Relaxed structures: Al2Se2ClBr

Biaxial strain was applied to Al2Se2ClBr in the (001) plane. Positive strain is tensile. Indices refer to the conventional cell of the ordered crystal (Pmm2). The atoms and the rest of the lattice relaxed, so that the only stress is the imposed one.

Al2Se2ClBr (Pmm2), -2.4% biaxial strain in the (001) plane, relaxed in PBE+D3(BJ) (VASP):
{"group": "Pmm2", "cell": {"a": 3.445, "b": 5.048, "c": 7.56}, "sites": [["Al", "1a", 0, 0, 0.1407], ["Al", "1d", 0.5, 0.5, 0.8674], ["Br", "1b", 0, 0.5, 0.6294], ["Cl", "1c", 0.5, 0, 0.3544], ["Se", "1b", 0, 0.5, 0.1064], ["Se", "1c", 0.5, 0, 0.9018]]}

Al2Se2ClBr (Pmm2), -1.2% biaxial strain in the (001) plane, relaxed in PBE+D3(BJ) (VASP):
{"group": "Pmm2", "cell": {"a": 3.487, "b": 5.11, "c": 7.478}, "sites": [["Al", "1a", 0, 0, 0.1394], ["Al", "1d", 0.5, 0.5, 0.8687], ["Br", "1b", 0, 0.5, 0.6292], ["Cl", "1c", 0.5, 0, 0.3546], ["Se", "1b", 0, 0.5, 0.1078], ["Se", "1c", 0.5, 0, 0.9002]]}

Al2Se2ClBr (Pmm2), +1.2% biaxial strain in the (001) plane, relaxed in PBE+D3(BJ) (VASP):
{"group": "Pmm2", "cell": {"a": 3.572, "b": 5.234, "c": 7.357}, "sites": [["Al", "1a", 0, 0, 0.1365], ["Al", "1d", 0.5, 0.5, 0.8716], ["Br", "1b", 0, 0.5, 0.63], ["Cl", "1c", 0.5, 0, 0.354], ["Se", "1b", 0, 0.5, 0.11], ["Se", "1c", 0.5, 0, 0.8978]]}

Al2Se2ClBr (Pmm2), +2.4% biaxial strain in the (001) plane, relaxed in PBE+D3(BJ) (VASP):
{"group": "Pmm2", "cell": {"a": 3.614, "b": 5.296, "c": 7.311}, "sites": [["Al", "1a", 0, 0, 0.135], ["Al", "1d", 0.5, 0.5, 0.8731], ["Br", "1b", 0, 0.5, 0.6308], ["Cl", "1c", 0.5, 0, 0.3534], ["Se", "1b", 0, 0.5, 0.1108], ["Se", "1c", 0.5, 0, 0.8968]]}

Al2Se2ClBr (Pmm2), +2.4% biaxial strain in the (001) plane, other dimensions held, relaxed in PBE+D3(BJ) (VASP):
{"group": "Pmm2", "cell": {"a": 3.614, "b": 5.296, "c": 7.412}, "sites": [["Al", "1a", 0, 0, 0.1337], ["Al", "1d", 0.5, 0.5, 0.8743], ["Br", "1b", 0, 0.5, 0.6348], ["Cl", "1c", 0.5, 0, 0.3495], ["Se", "1b", 0, 0.5, 0.1091], ["Se", "1c", 0.5, 0, 0.8986]]}
